Computed properties of MgPt2Al (I4/mmm)

The starting structure is a calculated one from the Alexandria database (agm003186208).

How was it computed?
r2SCAN: meta-GGA DFT (our DFT code), gave the structure
HSE06: hybrid DFT (our DFT code), at the r2SCAN geometry
PBEsol: plane-wave DFT (our DFT code), relaxed for itself
HSE03+SOC: hybrid DFT (our DFT code), at the r2SCAN geometry

Computing times, on virtual CPUs of a shared AMD EPYC server
Method | k-points | One run
r2SCAN (our DFT code) | 13×13×13 | 44 s on 1 CPU
r2SCAN (VASP) | 13×13×13 | not given
PBEsol (our DFT code) | 13×13×13 | 30 s on 1 CPU
r2SCAN+rVV10 (VASP) | 13×13×13 | not given
HSE06 (our DFT code) | 12×12×12 | 37 s on 8 CPUs
HSE03+SOC (our DFT code) | 12×12×12 | 2.6 min on 16 CPUs
One run is the wall time to compute the 4-atom cell from scratch, at fixed geometry with those k-points, plus any analysis of its bands, orbitals and charges, which differs between methods.

The Fermi velocity is from interpolated bands, which at times puts it 10 to 20% too low. HSE06 tends to make a metal's bands too wide and its moments too large, so a GGA is often nearer to measurement. HSE03+SOC tends to make a metal's bands too wide and its moments too large, so a GGA is often nearer to measurement. HSE03 is the screened hybrid HSE with about the range that was first printed for it, which is shorter than HSE06's. The density of states is a broadened average over interpolated bands, and can be 20% or more from the value at the Fermi level itself.

Where are the atoms?
{"space_group": "I4/mmm (No. 139)", "abc_angstrom": [4.094, 4.094, 7.042], "angles": [90, 90, 90], "sites": [["Mg", "2a", 0, 0, 0], ["Al", "2b", 0, 0, 0.5], ["Pt", "4d", 0, 0.5, 0.25]]}

What does the calculation predict?
Property | Method and value
Formation energy (eV/atom) | r2SCAN gives −0.995, PBEsol gives −0.925
Volume per atom (Å³) | r2SCAN gives 14.76, PBEsol gives 14.65
Bulk modulus (GPa) | PBEsol gives 173
Density of states at E_F (states/eV per atom) | r2SCAN gives 0.23, HSE06 gives 0.19, PBEsol gives 0.24, HSE03+SOC gives 0.20
Shear modulus (GPa) | PBEsol gives 68
Debye temperature from elasticity (K) | PBEsol gives 318
Highest phonon at Γ (cm⁻¹) | PBEsol gives 351
Mean Fermi velocity (10⁵ m/s) | r2SCAN gives 10.2, HSE06 gives 12.5, PBEsol gives 9.9, HSE03+SOC gives 11.1

It has no band gap in r2SCAN. It has none in HSE06 or HSE03+SOC either. The force field EAM has no result, as it relaxes the parent to another structure.

What is known of its stability?
At 0 K, PBEsol finds no imaginary vibration at the zone centre.